Relaxed structures: Cd2ZnSe2Te

One point defect at a time was put into Cd2ZnSe2Te: Se vacancy (next to 2 Cd and 2 Zn); Se vacancy (next to 1 Cd and 3 Zn); Cd vacancy (site 4 of 4). The perfect cell has 36 atoms. Its lattice was held, and the atoms relaxed.

Cd2ZnSe2Te (Cm), relaxed in PBEsol:
{"group": "Cm", "cell": {"a": 15.809, "b": 4.291, "c": 10.272, "beta": 105.51}, "sites": [["Cd", "2a", 0.0523, 0.5, 0.1313], ["Cd", "2a", 0.1034, 0.5, 0.7051], ["Cd", "2a", 0.2882, 0, 0.0676], ["Cd", "2a", 0.3917, 0.5, 0.781], ["Se", "2a", 0.0065, 0, 0.6366], ["Se", "2a", 0.0674, 0, 0.2847], ["Se", "2a", 0.3553, 0, 0.3318], ["Se", "2a", 0.4073, 0, 0.933], ["Te", "2a", 0.177, 0.5, 0.9849], ["Te", "2a", 0.236, 0.5, 0.5743], ["Zn", "2a", 0.2239, 0, 0.4251], ["Zn", "2a", 0.4426, 0.5, 0.3929]]}

A neutral Se vacancy (next to 2 Cd and 2 Zn) in Cd2ZnSe2Te (Cm), 36-atom cell, relaxed in PBEsol:
35
Lattice="-7.9043 -6.4364 0.0227 7.9043 -6.4364 -0.0227 -2.7189 0 9.906" pbc="T T T"
Cd 4.363 -8.582 0.535
Cd 4.384 -4.326 0.534
Cd -3.52 -6.402 0.557
Cd 0.45 -2.145 1.327
Cd 0.364 -9.979 1.543
Cd 0.364 -7.185 1.543
Se -7.592 -6.205 2.644
Se 0.313 -4.522 2.622
Se -3.257 -10.781 3.223
Se -3.257 -6.383 3.223
Se -2.924 -2.145 3.218
Zn 6.109 -6.382 3.85
Zn -1.795 -4.346 3.873
Zn -2.598 -8.582 4.042
Zn -5.617 -6.381 4.108
Zn 2.288 -4.346 4.086
Zn 3.026 -8.582 4.568
Te -5.777 -8.582 5.572
Te 2.159 -6.438 5.687
Te -5.745 -4.289 5.71
Se -1.671 -8.582 6.26
Se -9.489 -6.4 6.317
Se -1.584 -4.328 6.295
Cd -0.288 -2.145 6.979
Cd -0.295 -10.674 7.077
Cd -0.295 -6.49 7.077
Cd -3.933 -8.582 7.705
Cd 4.106 -6.38 7.734
Cd -3.798 -4.348 7.757
Se -3.97 -2.145 9.205
Se -3.927 -10.688 9.274
Se -3.927 -6.476 9.274
Te -7.793 -8.582 9.769
Te -0.001 -6.453 9.847
Te -7.905 -4.275 9.869

A neutral Se vacancy (next to 1 Cd and 3 Zn) in Cd2ZnSe2Te (Cm), 36-atom cell, relaxed in PBEsol:
35
Lattice="-7.9043 -6.4364 0.0227 7.9043 -6.4364 -0.0227 -2.7189 0 9.906" pbc="T T T"
Cd 4.309 -4.313 0.536
Cd -3.595 -6.414 0.559
Cd 0.505 -10.71 1.158
Cd 0.505 -6.453 1.158
Cd 0.274 -2.145 1.205
Cd 3.99 -8.582 1.714
Se 0.223 -8.582 2.713
Se -7.563 -6.393 2.791
Se 0.341 -4.334 2.768
Se -3.222 -10.651 3.213
Se -3.222 -6.512 3.213
Zn -1.971 -8.582 3.839
Zn 2.498 -8.582 3.861
Zn -1.638 -12.28 4.042
Zn -1.638 -4.884 4.042
Zn 2.393 -4.336 4.238
Zn -5.512 -6.392 4.261
Te 2.224 -6.546 5.583
Te -5.681 -4.181 5.605
Te -5.727 -8.582 5.67
Se -1.593 -8.582 6.253
Se -9.537 -6.405 6.383
Se -1.632 -4.323 6.36
Cd -0.259 -2.145 6.948
Cd -0.193 -10.69 7.006
Cd -0.193 -6.474 7.006
Cd -3.793 -8.582 7.687
Cd 3.982 -6.545 7.774
Cd -3.922 -4.182 7.797
Se -4.037 -10.734 9.174
Se -4.037 -6.43 9.174
Se -4.384 -2.145 9.4
Te -7.895 -8.582 9.772
Te 0.223 -6.594 9.761
Te -7.682 -4.133 9.784

A neutral Cd vacancy (site 4 of 4) in Cd2ZnSe2Te (Cm), 36-atom cell, spin-polarized, relaxed in PBEsol:
35
Lattice="-7.9043 -6.4364 0.0227 7.9043 -6.4364 -0.0227 -2.7189 0 9.906" pbc="T T T"
Cd 4.512 -8.615 0.611
Cd 4.512 -4.258 0.611
Cd -3.567 -6.436 0.669
Cd 0.367 -10.699 1.235
Cd 0.367 -2.174 1.235
Cd 0.458 -6.436 1.311
Se 0.311 -8.58 2.846
Se -7.592 -6.436 2.808
Se 0.311 -4.293 2.846
Se -3.182 -10.71 3.274
Se -3.2 -6.436 3.285
Se -3.182 -2.163 3.274
Zn -1.974 -8.581 3.92
Zn 6.002 -6.436 3.928
Zn -1.974 -4.291 3.92
Zn -5.524 -6.436 4.228
Zn 2.404 -8.539 4.257
Zn 2.404 -4.334 4.257
Te -5.76 -8.575 5.737
Te -5.76 -4.298 5.737
Te 2.418 -6.436 5.822
Se -1.612 -8.544 6.337
Se 5.964 -6.436 6.336
Se -1.612 -4.329 6.337
Cd -0.407 -10.829 6.899
Cd -0.407 -2.044 6.899
Cd -0.127 -6.436 6.965
Cd -3.843 -8.658 7.817
Cd -3.843 -4.215 7.817
Se -3.978 -10.91 9.118
Se -3.978 -1.963 9.118
Se -4.018 -6.436 9.26
Te -7.817 -8.611 9.732
Te -7.817 -4.262 9.732
Te 0.145 -6.436 9.783
